Computed properties of TaNb2MoS8 (Pmm2)

The starting structure is that of MoS2 (P6_3/mmc), with 1/2 of the Mo replaced by Nb and 1/4 of the Mo replaced by Ta in one ordered arrangement.

We optimised the atoms and lattice with plane-wave r2SCAN+D3(BJ) in VASP, keeping the symmetry. We then ran the hybrid HSE06+D3(BJ) (VASP) on the result. For comparison we relaxed it with rev-vdW-DF2 (VASP).

Computing times, on virtual CPUs of a shared AMD EPYC server
Method | k-points | One run
r2SCAN+D3(BJ) (VASP) | 10×3×6 | not given
r2SCAN+D3(BJ) (GPAW) | 10×3×6 | 5.2 min on 8 CPUs
rev-vdW-DF2 (VASP) | 10×3×6 | not given
TM (VASP) | 10×3×6 | not given
HSE06+D3(BJ) (VASP) | 10×4×6 | not given
One run is the wall time to compute the 12-atom cell from scratch, at fixed geometry with those k-points, plus any analysis of its bands, orbitals and charges, which differs between methods. HSE06+D3(BJ) (VASP) takes its exact exchange from every second k-point along each axis.

The formation energy's elemental references include the S8 molecule. HSE06+D3(BJ) tends to make a metal's bands too wide and its moments too large, so a GGA is often nearer to measurement. The density of states is a broadened average over interpolated bands, and can be 20% or more from the value at the Fermi level itself. The k-mesh alone can make changes of about 3% in the density of states, so its trend here is hardly resolved.

data_TaNb2MoS8
_symmetry_space_group_name_H-M 'Pmm2'
_symmetry_Int_Tables_number 25
_cell_length_a 3.292
_cell_length_b 12.201
_cell_length_c 5.71
_cell_angle_alpha 90
_cell_angle_beta 90
_cell_angle_gamma 90
loop_
_atom_site_label
_atom_site_fract_x
_atom_site_fract_y
_atom_site_fract_z
S1 0.5 0.1243 0.3295
S2 0 0.3736 0.1647
S3 0 0.1263 0.8371
S4 0.5 0.3703 0.668
Nb1 0.5 0.5 0.3407
Nb2 0 0.5 0.8254
Mo1 0 0 0.1653
Ta1 0.5 0 0.6701

Formation energy (eV/atom): r2SCAN+D3(BJ) gives −1.205, rev-vdW-DF2 gives −1.156
Volume per atom (Å³): r2SCAN+D3(BJ) gives 19.11, rev-vdW-DF2 gives 19.03
Density of states within 0.4 eV of E_F (states/eV per atom): r2SCAN+D3(BJ) gives 0.53, HSE06+D3(BJ) gives 0.37, rev-vdW-DF2 gives 0.59

It has no band gap in r2SCAN+D3(BJ). It has none in HSE06+D3(BJ) either. The tight-binding model GFN1-xTB has no result, as it relaxes the crystal to another structure.